Relaxed structures from a DFT study of Ru on Zr's site in ZrO2 (P42/nmc)

They can include metastable forms and reference structures, such as a clean host or a free molecule. Learned potentials proposed many of the starting structures, and made any amorphous part.

A periodic cell (O40RuZr19, charge -2, atomic moments summing to 1.9 μB), relaxed in r2SCAN:
60
Lattice="3.6008 7.2017 -5.2272 3.6008 7.2017 5.2272 7.2017 -3.6008 -5.2272" pbc="T T T"
O 9.851 2.379 -8.232
O 8.154 4.494 -7.559
Zr 6.317 4.523 -6.496
Zr 9.856 4.658 -6.435
O 9.855 2.77 -5.577
O 6.432 2.713 -5.532
O 6.326 6.347 -5.472
O 13.609 9.847 -5.547
O 9.823 6.436 -5.411
O 11.693 8.116 -4.991
O 8.03 8.19 -5.026
O 8.16 0.933 -4.95
O 4.682 4.466 -4.928
O 8.125 4.578 -4.923
Zr 8.043 -0.856 -4.01
Zr 4.479 2.68 -3.888
Zr 8.115 2.755 -3.926
Zr 4.51 6.252 -3.927
Zr 8.042 6.45 -3.897
Zr 8.115 9.898 -3.89
Zr 11.695 9.909 -3.928
Zr 11.627 6.372 -3.83
O 6.293 2.647 -2.909
O 2.658 2.683 -2.882
O 9.95 2.679 -2.943
O 6.309 6.075 -2.918
O 9.843 6.12 -2.868
O 6.255 9.862 -2.923
O 9.923 10.012 -2.89
O 6.314 -0.852 -2.842
O 8.225 8.112 -2.518
O 8.103 0.99 -2.382
O 4.293 7.807 -2.425
O 4.474 0.919 -2.337
O 8.099 4.316 -2.261
O 4.485 4.401 -2.29
O 11.582 8.009 -2.344
O 8.107 11.684 -2.325
Zr 6.302 0.985 -1.352
Zr 6.276 11.726 -1.357
Zr 2.681 0.939 -1.288
Zr 2.646 4.549 -1.308
Zr 9.913 4.477 -1.315
Zr 6.286 4.587 -1.315
Zr 9.782 8.118 -1.281
Ru 5.538 8.774 -1.325
O 2.607 2.716 -0.294
O 6.298 2.749 -0.25
O 9.995 6.296 -0.292
O 6.469 10.014 -0.185
O 6.343 6.15 -0.069
O 0.911 0.883 0.284
O 4.358 4.502 0.296
O 8.297 4.481 0.312
O 4.486 8.141 0.317
O 8.323 8.09 0.349
Zr 4.59 6.285 1.298
Zr 8.059 6.308 1.292
O 6.32 6.279 2.435
O 4.516 8.072 2.885

A periodic cell (O40RuZr19, charge -3, atomic moments summing to 1 μB), relaxed in r2SCAN:
60
Lattice="3.6008 7.2017 -5.2272 3.6008 7.2017 5.2272 7.2017 -3.6008 -5.2272" pbc="T T T"
O 9.896 2.532 -8.169
O 8.181 4.509 -7.59
Zr 9.994 4.54 -6.611
Zr 6.374 4.522 -6.469
O 6.616 2.675 -5.64
O 9.805 2.766 -5.596
O 10.007 6.325 -5.581
O 13.652 9.841 -5.555
O 6.339 6.378 -5.452
O 8.196 8.113 -4.998
O 11.637 8.159 -4.964
O 8.267 0.861 -4.911
O 4.733 4.462 -4.927
O 8.085 4.597 -4.925
Zr 8.104 -0.978 -3.95
Zr 8.123 2.717 -3.983
Zr 11.677 6.344 -3.957
Zr 4.5 6.333 -3.941
Zr 8.019 6.381 -3.872
Zr 8.029 9.887 -3.897
Zr 11.691 9.927 -3.917
Zr 4.361 2.727 -3.848
O 6.279 2.729 -2.971
O 9.963 2.714 -2.962
O 6.313 -0.737 -2.927
O 6.262 6.085 -2.917
O 9.885 6.234 -2.941
O 9.892 9.969 -2.941
O 6.261 10.122 -2.929
O 2.599 2.773 -2.767
O 4.381 8.084 -2.586
O 4.465 0.978 -2.364
O 8.106 8.114 -2.447
O 11.637 8.089 -2.374
O 8.094 1.081 -2.315
O 4.439 4.389 -2.316
O 8.123 4.425 -2.317
O 8.155 11.732 -2.316
Zr 6.26 4.47 -1.434
Zr 9.817 8.111 -1.411
Zr 6.308 11.694 -1.402
Zr 2.68 0.908 -1.34
Zr 6.302 0.943 -1.335
Zr 2.622 4.497 -1.255
Zr 9.929 4.469 -1.337
O 10.013 6.309 -0.367
O 6.329 2.769 -0.304
O 2.736 2.623 -0.24
Ru 6.424 8.054 -0.195
O 6.376 6.024 -0.119
O 6.31 10.085 -0.132
O 0.912 0.885 0.142
O 4.429 8.074 0.219
O 4.347 4.502 0.288
O 8.389 4.476 0.308
O 8.433 8.178 0.279
Zr 4.622 6.271 1.33
Zr 8.087 6.326 1.274
O 6.366 6.22 2.477
O 4.542 8.067 2.801

A periodic cell (O40RuZr19, charge -3, atomic moments summing to 1 μB), relaxed in r2SCAN:
60
Lattice="3.6008 7.2017 -5.2272 3.6008 7.2017 5.2272 7.2017 -3.6008 -5.2272" pbc="T T T"
O 9.872 2.234 -8.365
O 8.229 4.454 -7.646
Zr 6.364 4.515 -6.494
Zr 9.876 4.712 -6.402
O 9.643 2.752 -5.729
O 6.497 2.693 -5.59
O 13.729 9.855 -5.641
O 6.248 6.322 -5.471
O 9.758 6.525 -5.383
O 11.709 8.167 -5.069
O 8.092 0.853 -4.959
O 8.089 4.616 -4.968
O 4.703 4.413 -4.92
O 7.868 8.153 -4.88
Zr 8.14 2.742 -4.012
Zr 4.528 6.275 -3.983
Zr 11.675 6.371 -3.983
Zr 8.091 -0.897 -3.918
Zr 8.07 9.908 -3.909
Zr 11.653 9.889 -3.878
Zr 4.445 2.665 -3.81
Zr 8.066 6.413 -3.811
O 9.955 2.818 -3.064
O 6.347 2.672 -2.944
O 6.272 6.101 -2.884
O 9.929 6.098 -2.877
O 9.875 10.136 -2.926
O 6.301 -0.761 -2.819
O 2.594 2.689 -2.815
O 6.289 9.872 -2.817
O 4.176 7.795 -2.496
O 8.201 1.048 -2.415
O 8.283 8.096 -2.448
O 11.532 8.074 -2.409
O 8.096 4.427 -2.336
O 8.113 11.801 -2.305
O 4.507 1.096 -2.209
O 4.492 4.331 -2.249
Zr 6.408 1 -1.404
Zr 9.941 4.444 -1.409
Zr 2.621 4.528 -1.347
Zr 6.301 4.57 -1.322
Ru 5.362 8.798 -1.259
Zr 6.331 11.669 -1.295
Zr 2.716 0.95 -1.225
Zr 9.819 8.051 -1.214
O 6.209 2.722 -0.256
O 9.931 6.218 -0.251
O 2.643 2.747 -0.221
O 6.353 6.149 -0.056
O 6.448 9.999 -0.095
O 8.246 4.389 0.211
O 0.956 0.928 0.271
O 4.309 4.558 0.326
O 4.324 8.063 0.354
O 8.352 8.076 0.435
Zr 8.13 6.198 1.224
Zr 4.692 6.271 1.4
O 6.465 6.281 2.463
O 4.585 7.964 2.904

A periodic cell (O40RuZr19, charge -4), relaxed in r2SCAN:
60
Lattice="3.6008 7.2017 -5.2272 3.6008 7.2017 5.2272 7.2017 -3.6008 -5.2272" pbc="T T T"
O 9.872 2.161 -8.392
O 8.228 4.429 -7.682
Zr 6.348 4.471 -6.507
Zr 9.856 4.718 -6.398
O 9.577 2.726 -5.795
O 13.726 9.785 -5.695
O 6.508 2.652 -5.614
O 6.173 6.256 -5.491
O 9.706 6.527 -5.332
O 8.059 4.605 -4.982
O 11.722 8.119 -5.048
O 8.059 0.779 -4.93
O 4.643 4.327 -4.923
O 7.735 8.087 -4.775
Zr 8.14 2.678 -4.053
Zr 4.494 6.243 -4.028
Zr 11.673 6.288 -3.992
Zr 11.633 9.83 -3.851
Zr 8.055 9.881 -3.928
Zr 8.097 -1.024 -3.804
Zr 4.424 2.608 -3.713
Zr 8.06 6.358 -3.742
O 9.951 2.947 -3.171
O 6.375 2.656 -2.934
O 6.205 6.07 -2.88
O 9.847 10.166 -2.947
O 6.245 -0.72 -2.789
O 9.939 6.068 -2.839
O 6.331 9.888 -2.773
O 2.558 2.683 -2.729
O 4.084 7.853 -2.614
O 8.278 1.099 -2.41
O 8.307 8.059 -2.396
O 11.499 8.077 -2.391
O 8.073 4.473 -2.335
O 8.092 11.84 -2.303
O 4.478 4.255 -2.212
O 4.522 1.161 -2.088
Zr 6.496 0.948 -1.417
Zr 9.949 4.362 -1.438
Zr 2.59 4.476 -1.326
Zr 6.286 4.519 -1.315
Ru 5.31 8.854 -1.3
Zr 2.709 0.918 -1.19
Zr 6.353 11.461 -1.188
Zr 9.825 7.966 -1.149
O 2.648 2.72 -0.165
O 6.168 2.65 -0.241
O 9.878 6.12 -0.214
O 6.356 6.109 -0.048
O 6.44 9.83 0.053
O 0.95 0.884 0.21
O 8.199 4.293 0.179
O 4.291 4.549 0.332
O 4.288 8.022 0.282
O 8.386 8.024 0.521
Zr 8.133 6.101 1.196
Zr 4.704 6.258 1.412
O 6.497 6.288 2.47
O 4.606 7.948 2.861

A periodic cell (O96RuZr47, charge -2, atomic moments summing to 1.9 μB), relaxed in r2SCAN:
144
Lattice="0 -7.2017 10.4544 7.2017 -10.8025 0 7.2017 10.8025 0" pbc="T T T"
O 0.901 0.893 0.152
O 4.495 -6.294 0.265
O 8.075 -6.308 0.258
O 4.497 -2.688 0.267
O 8.1 -2.707 0.267
O 11.686 -2.714 0.287
O 4.51 0.894 0.259
O 8.114 0.897 0.275
O 11.683 0.896 0.272
O 4.496 4.481 0.28
O 8.095 4.503 0.27
O 8.084 8.101 0.252
Zr 8.087 -8.154 1.281
Zr 4.486 -4.484 1.296
Zr 8.09 -4.523 1.306
Zr 11.682 -4.524 1.316
Zr 0.883 -0.861 1.281
Zr 4.435 -0.879 1.324
Zr 8.075 -0.898 1.317
Zr 11.679 -0.908 1.305
Zr 4.434 2.666 1.331
Zr 8.069 2.697 1.312
Zr 11.684 2.707 1.291
Zr 8.083 6.318 1.299
O 6.285 -8.015 2.311
O 9.851 -7.909 2.282
O 2.684 -4.532 2.308
O 6.282 -4.493 2.311
O 9.882 -4.475 2.334
O 2.652 -1.093 2.278
O 13.488 -0.991 2.317
O 6.254 -0.868 2.316
O 9.889 -0.882 2.335
O 6.254 2.663 2.323
O 9.892 2.678 2.316
O 6.284 6.287 2.323
O 7.999 -9.904 2.67
O 4.475 -6.291 2.878
O 8.073 -6.221 2.905
O 0.873 -2.785 2.897
O 4.502 -2.74 2.9
O 8.086 -2.677 2.878
O 11.675 -2.717 2.896
O 4.376 0.898 2.889
O 8.075 0.897 2.891
O 11.724 0.895 2.874
O 4.5 4.534 2.907
O 8.085 4.47 2.866
Zr 6.352 -9.91 3.848
Zr 2.678 -6.279 3.904
Zr 6.278 -6.322 3.902
Zr 9.878 -6.347 3.911
Zr 2.681 -2.661 3.9
Zr 6.288 -2.72 3.927
Zr 9.88 -2.733 3.92
Zr 13.484 -2.689 3.909
Zr 6.196 0.894 3.888
Zr 9.883 0.892 3.91
Zr 6.291 4.513 3.925
Ru 2.63 0.891 4.095
O 6.277 -11.679 4.922
O 6.284 -8.133 4.918
O 2.724 -4.473 4.941
O 6.337 -4.522 4.938
O 13.534 -4.491 4.942
O 6.4 -0.919 4.916
O 9.911 -0.928 4.927
O 6.399 2.709 4.916
O 9.909 2.721 4.913
O 9.924 -4.535 4.96
O 9.989 -8.018 5.065
O 2.791 -1.004 5.066
O 8.112 -9.91 5.434
O 4.434 -9.906 5.509
O 4.515 -6.301 5.489
O 8.076 -6.329 5.501
O 11.822 -6.295 5.52
O 0.865 -2.681 5.492
O 4.625 -2.717 5.52
O 8.143 -2.733 5.505
O 11.717 -2.71 5.502
O 8.19 0.895 5.509
O 8.143 4.527 5.473
O 4.754 0.894 5.584
Zr 8.151 -11.7 6.518
Zr 4.518 -8.112 6.505
Zr 8.155 -8.12 6.516
Zr 11.698 -8.106 6.533
Zr 0.91 -4.49 6.51
Zr 4.522 -4.507 6.52
Zr 8.117 -4.525 6.527
Zr 11.715 -4.505 6.527
Zr 4.499 -0.908 6.536
Zr 8.107 -0.904 6.502
Zr 11.713 -0.898 6.513
Zr 8.106 2.704 6.486
O 6.323 -11.712 7.531
O 2.713 -8.096 7.537
O 6.324 -8.116 7.529
O 2.718 -4.507 7.545
O 9.911 -0.906 7.55
O 9.916 -11.695 7.615
O 9.916 -8.121 7.615
O 6.315 -4.51 7.557
O 9.917 -4.508 7.561
O 13.517 -4.494 7.554
O 6.327 -0.918 7.563
O 6.327 2.716 7.555
O 8.124 -13.512 8.104
O 4.515 -9.907 8.109
O 8.117 -9.911 8.087
O 0.908 -6.286 8.051
O 4.522 -6.31 8.101
O 8.121 -6.307 8.112
O 11.702 -6.305 8.115
O 4.505 -2.707 8.124
O 8.113 -2.723 8.114
O 11.712 -2.702 8.114
O 4.506 0.896 8.145
O 8.108 0.902 8.102
Zr 6.318 -13.508 9.135
Zr 2.706 -9.901 9.13
Zr 6.317 -9.897 9.133
Zr 2.698 -6.307 9.092
Zr 6.318 -6.302 9.137
Zr 13.522 -6.313 9.107
Zr 6.317 -2.707 9.146
Zr 9.911 -2.7 9.137
Zr 6.319 0.893 9.141
Zr 9.909 -9.912 9.168
Zr 9.914 -6.308 9.163
Zr 2.713 -2.708 9.158
O 6.291 -11.7 10.149
O 2.699 -8.092 10.147
O 6.278 -15.319 10.154
O 9.896 -11.723 10.198
O 6.336 -8.103 10.152
O 9.902 -8.109 10.195
O 13.479 -8.099 10.161
O 2.698 -4.525 10.157
O 6.33 -4.51 10.164
O 9.905 -4.495 10.168
O 6.289 -0.906 10.171
O 9.898 -0.893 10.157

A periodic cell (O96RuZr47, atomic moments summing to 1.9 μB), relaxed in r2SCAN:
144
Lattice="0 -7.2017 10.4544 7.2017 -10.8025 0 7.2017 10.8025 0" pbc="T T T"
O 8.103 -6.296 0.243
O 4.5 -2.709 0.245
O 4.506 4.503 0.245
O 8.096 8.097 0.248
O 4.504 -6.309 0.272
O 8.095 -2.696 0.277
O 11.713 -2.693 0.277
O 0.898 0.902 0.29
O 4.504 0.899 0.291
O 8.101 0.898 0.267
O 11.704 0.903 0.266
O 8.093 4.489 0.272
Zr 8.144 -8.09 1.299
Zr 4.516 -4.5 1.294
Zr 8.089 -4.506 1.29
Zr 11.716 -4.509 1.288
Zr 0.941 -0.906 1.297
Zr 4.46 -0.915 1.298
Zr 8.075 -0.892 1.31
Zr 11.728 -0.891 1.309
Zr 4.46 2.705 1.3
Zr 8.079 2.689 1.313
Zr 11.729 2.69 1.314
Zr 8.091 6.306 1.293
O 9.903 -7.779 2.219
O 2.7 -1.218 2.218
O 6.354 -8.173 2.347
O 2.704 -4.536 2.324
O 6.304 -4.499 2.331
O 9.901 -4.465 2.321
O 9.902 -0.869 2.318
O 6.25 -0.826 2.348
O 13.556 -0.828 2.347
O 6.249 2.631 2.347
O 9.903 2.674 2.323
O 6.301 6.303 2.331
O 4.522 -6.349 2.879
O 8.063 -6.233 2.881
O 0.861 -2.776 2.878
O 4.542 -2.766 2.876
O 8.084 -2.649 2.882
O 11.72 -2.646 2.884
O 8.077 0.901 2.889
O 11.729 0.902 2.888
O 8.085 4.45 2.88
O 4.541 4.577 2.883
O 8.315 -9.899 2.967
O 4.288 0.905 2.968
Zr 9.905 -6.244 3.847
Zr 2.7 -2.756 3.844
Zr 6.392 -9.901 3.882
Zr 2.704 -6.332 3.901
Zr 6.308 -6.302 3.932
Zr 6.296 -2.698 3.931
Zr 9.901 -2.67 3.902
Zr 13.509 -2.7 3.93
Zr 6.212 0.899 3.882
Zr 9.904 0.9 3.885
Zr 6.297 4.499 3.929
Ru 2.7 0.903 4.26
O 9.912 -8.058 4.848
O 2.687 -0.941 4.845
O 2.704 -4.554 4.934
O 9.899 -4.446 4.942
O 9.901 -0.888 4.949
O 9.907 2.686 4.944
O 6.37 -11.687 4.961
O 6.365 -8.116 4.965
O 6.302 -4.5 4.957
O 13.504 -4.503 4.957
O 6.235 -0.885 4.963
O 6.233 2.685 4.963
O 4.526 -9.905 5.485
O 8.204 -9.898 5.523
O 4.527 -6.325 5.492
O 8.126 -6.28 5.499
O 11.674 -6.278 5.5
O 0.928 -2.723 5.49
O 4.476 -2.718 5.489
O 8.075 -2.677 5.495
O 11.729 -2.677 5.494
O 4.396 0.899 5.524
O 8.078 0.9 5.486
O 8.079 4.476 5.49
Zr 8.088 -11.743 6.537
Zr 4.503 -8.123 6.521
Zr 8.086 -8.062 6.546
Zr 11.72 -8.063 6.542
Zr 0.9 -4.52 6.52
Zr 4.5 -4.518 6.52
Zr 8.107 -4.478 6.529
Zr 11.697 -4.479 6.529
Zr 4.522 -0.938 6.543
Zr 8.105 -0.881 6.528
Zr 11.704 -0.88 6.528
Zr 8.099 2.678 6.523
O 9.903 -11.71 7.524
O 2.701 -8.101 7.54
O 9.904 -8.097 7.529
O 2.701 -4.502 7.542
O 6.298 -11.708 7.569
O 6.299 -8.099 7.571
O 6.303 -4.497 7.563
O 9.902 -4.509 7.564
O 13.501 -4.498 7.564
O 6.307 -0.906 7.57
O 9.903 -0.887 7.556
O 6.306 2.703 7.572
O 8.099 -13.496 8.094
O 4.506 -9.901 8.098
O 8.095 -9.901 8.118
O 0.897 -6.297 8.111
O 4.505 -6.296 8.112
O 8.098 -6.314 8.11
O 11.706 -6.313 8.108
O 4.505 -2.693 8.094
O 8.109 -2.705 8.112
O 11.695 -2.704 8.111
O 4.511 0.898 8.119
O 8.1 0.902 8.097
Zr 6.297 -13.511 9.143
Zr 2.703 -9.912 9.134
Zr 9.905 -9.896 9.129
Zr 2.701 -6.303 9.118
Zr 9.902 -6.3 9.145
Zr 2.7 -2.698 9.129
Zr 6.306 -2.71 9.145
Zr 6.307 -9.899 9.151
Zr 6.3 -6.304 9.156
Zr 13.503 -6.299 9.156
Zr 9.901 -2.71 9.152
Zr 6.301 0.905 9.154
O 9.906 -11.699 10.149
O 2.7 -8.093 10.137
O 2.702 -4.511 10.138
O 6.291 -15.302 10.18
O 6.3 -11.706 10.178
O 6.311 -8.104 10.184
O 9.905 -8.101 10.161
O 13.497 -8.1 10.183
O 6.309 -4.504 10.18
O 9.9 -4.507 10.18
O 6.302 -0.904 10.179
O 9.896 -0.905 10.167

A periodic cell (O96RuZr47, charge +2, atomic moments summing to 1.8 μB), relaxed in r2SCAN:
144
Lattice="0 -7.2017 10.4544 7.2017 -10.8025 0 7.2017 10.8025 0" pbc="T T T"
O 8.109 -6.27 0.225
O 4.496 -2.737 0.229
O 4.498 4.533 0.225
O 8.108 8.067 0.229
O 4.519 -6.329 0.271
O 8.078 -2.682 0.273
O 11.731 -2.68 0.272
O 8.08 0.897 0.267
O 11.726 0.898 0.266
O 8.083 4.473 0.271
O 0.947 0.902 0.353
O 4.462 0.9 0.352
Zr 8.148 -8.035 1.266
Zr 4.523 -4.523 1.29
Zr 8.083 -4.486 1.283
Zr 11.724 -4.485 1.283
Zr 0.944 -0.964 1.266
Zr 4.456 -0.966 1.268
Zr 8.062 -0.888 1.317
Zr 11.741 -0.886 1.318
Zr 8.067 2.677 1.321
Zr 11.739 2.678 1.322
Zr 4.458 2.767 1.262
Zr 8.084 6.279 1.29
O 9.905 -7.794 2.246
O 2.699 -1.207 2.249
O 2.703 -4.52 2.347
O 6.305 -4.501 2.342
O 9.902 -4.485 2.341
O 9.903 -0.874 2.324
O 9.902 2.676 2.332
O 6.3 6.302 2.341
O 6.389 -8.243 2.366
O 6.215 -0.76 2.369
O 13.591 -0.761 2.37
O 6.215 2.561 2.367
O 4.534 -6.372 2.879
O 8.057 -6.245 2.865
O 0.855 -2.767 2.862
O 4.548 -2.762 2.86
O 8.072 -2.628 2.876
O 11.733 -2.63 2.876
O 8.092 0.901 2.89
O 11.713 0.901 2.89
O 8.072 4.432 2.879
O 4.548 4.563 2.868
O 8.449 -9.899 3.025
O 4.154 0.897 3.024
Zr 9.904 -6.208 3.825
Zr 2.701 -2.799 3.822
Zr 6.3 -9.902 3.947
Zr 2.703 -6.358 3.911
Zr 6.31 -6.298 3.936
Zr 6.296 -2.708 3.93
Zr 13.509 -2.708 3.93
Zr 9.902 -2.648 3.904
Zr 6.303 0.899 3.946
Zr 9.903 0.9 3.878
Zr 6.296 4.503 3.934
Ru 2.701 0.9 4.172
O 9.906 -8.204 4.886
O 2.7 -4.572 4.925
O 9.903 -4.433 4.928
O 2.696 -0.799 4.888
O 6.378 -11.711 4.981
O 6.376 -8.095 4.982
O 6.302 -4.502 4.968
O 13.504 -4.503 4.968
O 6.229 -0.909 4.981
O 9.901 -0.864 4.968
O 6.225 2.706 4.982
O 9.906 2.66 4.967
O 4.602 -9.904 5.461
O 8.198 -9.9 5.527
O 4.515 -6.325 5.501
O 8.206 -6.307 5.481
O 11.598 -6.307 5.483
O 1.006 -2.698 5.471
O 4.396 -2.697 5.468
O 8.088 -2.681 5.487
O 11.719 -2.681 5.487
O 4.406 0.898 5.526
O 8.003 0.9 5.461
O 8.088 4.476 5.5
Zr 4.497 -8.112 6.542
Zr 0.909 -4.509 6.527
Zr 4.492 -4.509 6.528
Zr 8.112 -4.49 6.527
Zr 11.695 -4.492 6.526
Zr 8.107 -0.895 6.535
Zr 11.701 -0.896 6.535
Zr 8.106 2.69 6.543
Zr 8.063 -11.734 6.565
Zr 8.063 -8.071 6.575
Zr 11.743 -8.074 6.574
Zr 4.542 -0.934 6.567
O 9.902 -11.719 7.528
O 9.903 -8.101 7.533
O 2.7 -4.488 7.546
O 6.285 -11.712 7.591
O 2.702 -8.097 7.554
O 6.287 -8.1 7.597
O 6.305 -4.5 7.564
O 9.903 -4.529 7.565
O 13.5 -4.501 7.565
O 6.319 -0.91 7.59
O 9.903 -0.891 7.564
O 6.317 2.702 7.597
O 8.088 -13.494 8.082
O 4.498 -9.904 8.081
O 8.089 -9.908 8.114
O 0.903 -6.293 8.136
O 4.498 -6.292 8.136
O 8.088 -6.321 8.109
O 11.717 -6.32 8.109
O 4.515 -2.691 8.081
O 8.118 -2.713 8.101
O 11.688 -2.712 8.101
O 4.516 0.895 8.113
O 8.108 0.897 8.081
Zr 6.288 -13.514 9.138
Zr 2.702 -9.94 9.127
Zr 9.904 -9.88 9.131
Zr 9.902 -6.305 9.144
Zr 2.7 -2.668 9.109
Zr 6.316 -2.711 9.138
Zr 6.294 -9.905 9.153
Zr 2.7 -6.302 9.158
Zr 6.298 -6.301 9.168
Zr 13.506 -6.299 9.167
Zr 9.903 -2.731 9.159
Zr 6.312 0.9 9.154
O 2.703 -8.121 10.145
O 2.703 -4.48 10.138
O 6.325 -15.301 10.195
O 6.296 -11.71 10.192
O 9.905 -11.675 10.16
O 6.276 -8.108 10.202
O 9.904 -8.097 10.173
O 13.534 -8.105 10.201
O 6.279 -4.499 10.194
O 9.903 -4.521 10.191
O 6.309 -0.907 10.191
O 9.902 -0.932 10.182

A periodic cell (O96RuZr47, charge +4, atomic moments summing to 1.8 μB), relaxed in r2SCAN:
144
Lattice="0 -7.2017 10.4544 7.2017 -10.8025 0 7.2017 10.8025 0" pbc="T T T"
O 4.561 -2.731 0.214
O 8.066 8.068 0.219
O 4.511 -6.313 0.299
O 8.135 -6.258 0.251
O 8.087 -2.675 0.276
O 11.747 -2.675 0.276
O 0.915 0.927 0.316
O 4.51 0.926 0.314
O 8.096 0.901 0.289
O 11.741 0.9 0.291
O 4.495 4.544 0.251
O 8.124 4.489 0.299
O 2.715 -0.992 1.159
Zr 0.648 -0.929 1.244
Zr 4.783 -0.928 1.244
Zr 8.158 -8.019 1.271
Zr 4.506 -4.515 1.278
Zr 8.076 -4.464 1.329
Zr 11.757 -4.464 1.327
Zr 8.17 -0.891 1.313
Zr 11.665 -0.892 1.313
Zr 4.473 2.783 1.271
Zr 8.127 6.286 1.281
Zr 8.072 2.678 1.372
Zr 11.761 2.678 1.371
O 6.447 -8.304 2.408
O 9.916 -7.958 2.36
O 2.717 -4.502 2.415
O 9.918 -4.533 2.353
O 6.243 -4.376 2.375
O 9.918 -0.88 2.396
O 6.4 -0.786 2.44
O 13.435 -0.789 2.442
O 6.186 2.496 2.405
O 9.917 2.75 2.376
O 6.39 6.425 2.376
O 4.575 -6.383 2.91
O 8.051 -6.227 2.864
O 8.115 -2.697 2.896
O 11.723 -2.699 2.895
O 0.998 -2.473 2.864
O 4.434 -2.472 2.862
O 8.147 0.973 2.924
O 11.69 0.973 2.922
O 8.06 4.421 2.91
O 4.581 4.574 2.865
O 8.478 -10.175 2.979
O 4.159 0.633 2.976
Zr 9.918 -6.22 3.846
Zr 2.715 -6.409 3.933
Zr 6.297 -2.706 3.931
Zr 9.918 -2.68 3.943
Zr 13.539 -2.706 3.931
Zr 9.919 0.894 3.944
Zr 6.28 -9.901 4.003
Zr 6.322 -6.313 3.99
Zr 2.717 -2.88 3.964
Zr 6.354 0.902 4.003
Zr 6.311 4.493 3.99
Ru 2.718 0.903 4.106
O 2.723 -0.812 4.805
O 9.921 -8.22 4.907
O 6.396 -11.726 5.018
O 6.376 -8.095 5.029
O 2.72 -4.609 4.997
O 6.304 -4.506 4.995
O 9.919 -4.458 4.972
O 13.535 -4.506 4.997
O 6.242 -0.924 5.016
O 9.918 -0.885 5.013
O 6.264 2.712 5.026
O 9.921 2.645 5.054
O 4.625 -9.916 5.492
O 8.195 -9.895 5.494
O 4.53 -6.341 5.531
O 8.222 -6.32 5.49
O 11.614 -6.318 5.492
O 1.021 -2.727 5.486
O 4.414 -2.726 5.483
O 8.086 -2.698 5.498
O 11.756 -2.698 5.497
O 4.447 0.91 5.491
O 8.011 0.889 5.495
O 8.114 4.463 5.53
Zr 8.133 -4.505 6.543
Zr 11.707 -4.505 6.544
Zr 4.561 -0.923 6.549
Zr 8.077 -11.728 6.55
Zr 4.51 -8.118 6.598
Zr 8.083 -8.094 6.593
Zr 11.755 -8.092 6.594
Zr 0.908 -4.531 6.565
Zr 4.529 -4.531 6.564
Zr 8.111 -0.921 6.553
Zr 11.728 -0.922 6.554
Zr 8.127 2.687 6.598
O 9.919 -11.733 7.505
O 6.317 -11.699 7.617
O 6.309 -8.11 7.634
O 9.92 -8.1 7.565
O 2.719 -4.523 7.605
O 6.335 -4.518 7.603
O 9.919 -4.509 7.606
O 13.505 -4.52 7.604
O 6.32 -0.895 7.616
O 9.92 -0.888 7.601
O 6.33 2.693 7.633
O 2.719 -8.104 7.681
O 8.104 -13.507 8.096
O 4.517 -9.93 8.084
O 8.118 -9.912 8.104
O 0.912 -6.282 8.141
O 4.523 -6.281 8.14
O 8.116 -6.312 8.123
O 11.723 -6.315 8.123
O 4.532 -2.705 8.095
O 8.13 -2.697 8.12
O 11.71 -2.697 8.119
O 4.517 0.891 8.102
O 8.12 0.874 8.087
Zr 2.72 -10.041 9.084
Zr 9.92 -9.875 9.129
Zr 2.718 -6.173 9.134
Zr 2.718 -2.62 9.124
Zr 6.313 -13.503 9.155
Zr 6.317 -9.933 9.154
Zr 6.328 -6.253 9.176
Zr 9.921 -6.292 9.158
Zr 13.512 -6.255 9.178
Zr 9.92 -2.767 9.187
Zr 6.325 -2.7 9.153
Zr 6.32 0.868 9.153
O 2.712 -8.125 10.145
O 6.316 -15.272 10.234
O 6.328 -11.721 10.22
O 9.918 -11.651 10.169
O 6.316 -8.096 10.228
O 9.917 -8.096 10.218
O 13.519 -8.098 10.227
O 6.316 -4.47 10.233
O 9.921 -4.53 10.232
O 2.714 -4.44 10.198
O 6.304 -0.921 10.22
O 9.92 -0.934 10.227
